Monoclinic Co2Pd2PtMn4 from first principles

Co2Pd2PtMn4 was modelled from Co2Pd3Ni4 (C2/m) by replacing Ni by Mn, then replacing 33.3% of the Pd by Pt in an ordered pattern.

How was it computed?
PBEsol: plane-wave DFT (Quantum ESPRESSO), gave the structure
MACE-MPA-0: machine-learned potential, relaxed for itself
r2SCAN: meta-GGA DFT (VASP), at the PBEsol geometry

Computing times, on virtual CPUs of a shared Intel Xeon server
Method | k-points | One run
PBEsol (Quantum ESPRESSO) | 9×9×5 | 9.4 min on 16 CPUs
r2SCAN (VASP) | 9×9×5 | not given
TM (VASP) | 9×9×5 | not given
MACE-MPA-0 | n/a | under 1 s on 1 CPU
PBEsol+DMFT (w2dynamics) | 10×10×6 | not given
One run is the wall time to compute the 9-atom cell from scratch, at fixed geometry with those k-points, plus any analysis of its bands, orbitals and charges, which differs between methods. DMFT's k-points and times are for primitive cells, which can have fewer atoms, and one run covers its bands and all the iterations of its loop.

The formation energy's elemental references include antiferromagnetic fcc Mn. The spins were started parallel, and another order may lie lower.

Where are the atoms?
data_Co2Pd2PtMn4
_symmetry_space_group_name_H-M 'C2/m'
_symmetry_Int_Tables_number 12
_cell_length_a 10.671
_cell_length_b 3.836
_cell_length_c 5.942
_cell_angle_alpha 90
_cell_angle_beta 105.41
_cell_angle_gamma 90
loop_
_atom_site_label
_atom_site_fract_x
_atom_site_fract_y
_atom_site_fract_z
Co1 0.2278 0 0.3094
Mn1 0.1204 0 0.6547
Mn2 0.3349 0 0.006
Pt1 0 0 0
Pd1 0.5663 0 0.3396

What does the calculation predict?
Property | PBEsol | MACE-MPA-0 | r2SCAN
Formation energy (eV/atom) | 0.068 | −0.053 | n/a
Spin moment per atom (μB) | 1.87 | n/a | 2.14
Volume per atom (Å³) | 13.03 | 13.83 | n/a
Bulk modulus (GPa) | n/a | 125 | n/a

It has no band gap in PBEsol, and the states at the Fermi level are mainly Mn d and Co d. Dynamical mean-field theory (PBEsol+DMFT in w2dynamics; U = 7.3 eV and J = 0.88 eV on Co d; U = 6 eV and J = 0.76 eV on Mn d; U = 5.1 eV and J = 0.7 eV on Pd d) describes the paramagnet at 600 K. Such results depend on U and J. The paramagnet is a bad metal, in which d electrons of Mn scatter too strongly to form quasiparticles, so it has no mass enhancement. It has unscreened d moments of up to 3.6 μB.

What is known of its stability?
At 0 K, MACE-MPA-0 finds no imaginary vibration in a supercell of 72 atoms. In PBEsol it is unstable against its elements.